Trigonal CoNi5O6 from first principles

The starting structure is that of NiO (Fm-3m), with 1/6 of the Ni replaced by Co in one ordered arrangement.

Method
PBEsol: plane-wave DFT (GPAW), gave the structure
PET-OMat-S: machine-learned potential, relaxed for itself
SCAN: meta-GGA DFT (VASP), at the PBEsol geometry

Computing times, on virtual CPUs of a shared server
Method | k-points | One run
PBEsol (GPAW) | 12×12×2 | 3.9 min on 8 CPUs
SCAN (VASP) | 12×12×2 | not given
HSE06 (VASP) | 7×7×1 | not given
PET-OMat-S | n/a | under 1 s on 1 CPU
One run is the wall time to compute the 12-atom cell from scratch, at fixed geometry with those k-points, plus any analysis of its bands, orbitals and charges, which differs between methods.

Bulk CoNi5O6 was computed with one antiparallel order, which can lower its symmetry. At its relaxed geometry under PBEsol, the parallel order ends about 250 meV per magnetic atom higher, and no other order was tried.

Properties
Property | Method and value
Band gap (eV) | PBEsol gives 0.00, SCAN gives 1.06
Formation energy (eV/atom) | PBEsol gives −0.625
Spin moment per atom (μB) | PBEsol gives 0.08, SCAN gives 0.08
Volume per atom (Å³) | PBEsol gives 8.80, PET-OMat-S gives 9.50
Bulk modulus (GPa) | PET-OMat-S gives 180

It has no band gap in PBEsol, and the states at the Fermi level are mainly Co d. In VASP, PBEsol gives a formation energy of −0.684 eV/atom. Local-orbital PBEsol in the program CP2K has no result, as it didn't converge within the allowed steps.

Stability
At 0 K, PET-OMat-S finds no imaginary vibration in a supercell of 48 atoms.

Structure
data_CoNi5O6
_symmetry_space_group_name_H-M 'P-3m1'
_symmetry_Int_Tables_number 164
_cell_length_a 2.903
_cell_length_b 2.903
_cell_length_c 14.466
_cell_angle_alpha 90
_cell_angle_beta 90
_cell_angle_gamma 120
loop_
_atom_site_label
_atom_site_fract_x
_atom_site_fract_y
_atom_site_fract_z
O1 0 0 0.2524
O2 0.6667 0.3333 0.0869
O3 0.3333 0.6667 0.4175
Co1 0 0 0
Ni1 0.6667 0.3333 0.3349
Ni2 0.3333 0.6667 0.1699
Ni3 0 0 0.5